Relaxed structures: TiWTaC3

One point defect at a time was put into TiWTaC3: C vacancy (site 3 of 3); W vacancy. The perfect cell has 30 atoms. Its lattice was held, and the atoms relaxed.

TiWTaC3 (Imm2), relaxed in PBEsol (VASP):
{"group": "Imm2", "cell": {"a": 3.082, "b": 4.356, "c": 9.247}, "sites": [["C", "2b", 0, 0.5, 0.3347], ["C", "2b", 0, 0.5, 0.6693], ["C", "2b", 0, 0.5, 0.9964], ["Ta", "2a", 0, 0, 0.6671], ["Ti", "2a", 0, 0, 0.3335], ["W", "2a", 0, 0, 0.999]]}

A neutral C vacancy (site 3 of 3) in TiWTaC3 (Imm2), 30-atom cell, relaxed in PBEsol (VASP):
29
Lattice="-4.6237 -2.1779 -4.6233 -4.6237 -2.1779 4.6233 -6.1649 4.3558 0" pbc="T T T"
C -6.176 -2.172 -3.052
Ta -6.156 -0.006 -3.078
Ta -9.239 0.061 -3.066
C -9.246 2.159 -3.076
Ti -7.627 -2.191 -1.482
Ti -4.631 -2.176 -1.528
C -10.772 -0.012 -1.534
C -7.706 -0.004 -1.539
C -4.624 0 -1.505
Ti -7.706 2.178 -1.515
W -12.33 0 -0.06
W -6.232 0.031 -0.071
W -3.015 -0.031 -0.071
C -9.247 -2.178 -0.042
C -6.164 -2.163 -0.026
W -9.22 0.037 -0.014
C -9.257 2.194 -0.025
C -6.156 2.162 -0.025
W -6.192 4.319 -0.014
Ta -7.715 -2.172 1.546
C -10.79 0.019 1.547
C -7.695 -0.006 1.572
Ta -10.797 2.116 1.557
Ta -7.706 2.178 1.551
C -6.165 -2.174 3.085
Ti -9.24 -0.002 3.095
Ti -6.245 0.013 3.141
C -9.264 2.19 3.089
C -7.708 -0.014 4.598

A neutral W vacancy in TiWTaC3 (Imm2), 30-atom cell, relaxed in PBEsol (VASP):
29
Lattice="-4.6237 -2.1779 -4.6233 -4.6237 -2.1779 4.6233 -6.1649 4.3558 0" pbc="T T T"
Ta -9.247 0.038 -3.102
Ta -6.166 -0.038 -3.102
C -6.209 -2.175 -3.05
C -9.204 2.175 -3.05
Ti -4.624 -2.178 -1.604
Ti -7.788 -2.196 -1.503
C -10.79 0.006 -1.527
C -7.706 0 -1.514
C -4.622 -0.006 -1.527
Ti -7.625 2.196 -1.503
C -6.169 -2.202 -0.028
C -9.28 -2.092 -0.026
W -6.136 -0.107 -0.009
W -2.995 -0.069 -0.026
W -12.418 0.069 -0.026
W -9.276 0.107 -0.009
C -6.133 2.092 -0.026
C -9.244 2.202 -0.028
Ta -7.785 -2.216 1.5
C -7.706 0 1.534
Ta -7.628 2.216 1.5
Ta -4.624 -2.178 1.642
C -10.776 -0.002 1.562
C -4.636 0.002 1.562
C -6.191 -2.175 3.089
Ti -9.241 0.029 3.114
Ti -6.171 -0.029 3.114
C -9.222 2.175 3.089
C -7.706 0 4.589
